Relaxed structures: ZnGeP2

Superlattices of ZnGeP2 and ZnSiP2 were built with (11-20) interfaces. Each has n planes of Ge and then n of Si, and n was varied. Indices refer to the conventional cell of the ordered crystal (R3m). Each stands free: its atoms and lattice relaxed, so the two kinds of layer share one in-plane lattice. The two pure crystals are given unstrained, in the same structure.

Zn2SiGeP4 (Pm), 1 + 1 superlattice, relaxed in PBEsol (VASP):
{"group": "Pm", "cell": {"a": 6.557, "b": 3.803, "c": 6.602, "beta": 109.62}, "sites": [["Ge", "1a", 0.5041, 0, 0.5305], ["P", "1a", 0.3485, 0, 0.1368], ["P", "1a", 0.8691, 0, 0.6512], ["P", "1b", 0.3464, 0.5, 0.6499], ["P", "1b", 0.852, 0.5, 0.1445], ["Si", "1b", 0.4982, 0.5, 0.0253], ["Zn", "1a", 0.9584, 0, 0.0154], ["Zn", "1b", 0.9583, 0.5, 0.5113]]}

Zn2SiGeP4 (Pc), 2 + 2 superlattice, relaxed in r2SCAN (VASP):
{"group": "Pc", "cell": {"a": 6.581, "b": 7.644, "c": 6.6, "beta": 109.47}, "sites": [["Ge", "2a", 0.5038, 0.1265, 0.028], ["P", "2a", 0.3481, 0.1317, 0.6379], ["P", "2a", 0.3504, 0.3817, 0.1497], ["P", "2a", 0.8499, 0.3751, 0.6446], ["P", "2a", 0.8661, 0.1252, 0.1485], ["Si", "2a", 0.5003, 0.3768, 0.5289], ["Zn", "2a", 0.9582, 0.3769, 0.0131], ["Zn", "2a", 0.9583, 0.1268, 0.5142]]}

Zn2SiGeP4 (Pc), 2 + 2 superlattice, relaxed in PBEsol (VASP):
{"group": "Pc", "cell": {"a": 6.554, "b": 7.617, "c": 6.595, "beta": 109.58}, "sites": [["Ge", "2a", 0.5027, 0.1265, 0.0275], ["P", "2a", 0.3462, 0.132, 0.637], ["P", "2a", 0.3487, 0.3818, 0.1495], ["P", "2a", 0.8526, 0.3753, 0.6461], ["P", "2a", 0.8687, 0.125, 0.1494], ["Si", "2a", 0.4991, 0.3769, 0.5284], ["Zn", "2a", "23/24", 0.1275, 0.5138], ["Zn", "2a", 0.9588, 0.3771, 0.0133]]}

ZnSiP2 (R3m), relaxed in r2SCAN (VASP):
{"group": "R3m", "cell": {"a": 3.782, "c": 18.488}, "sites": [["P", "3a", 0, 0, 0.2276], ["P", "3a", 0, 0, 0.7276], ["Si", "3a", 0, 0, 0.6106], ["Zn", "3a", 0, 0, 0.0964]]}
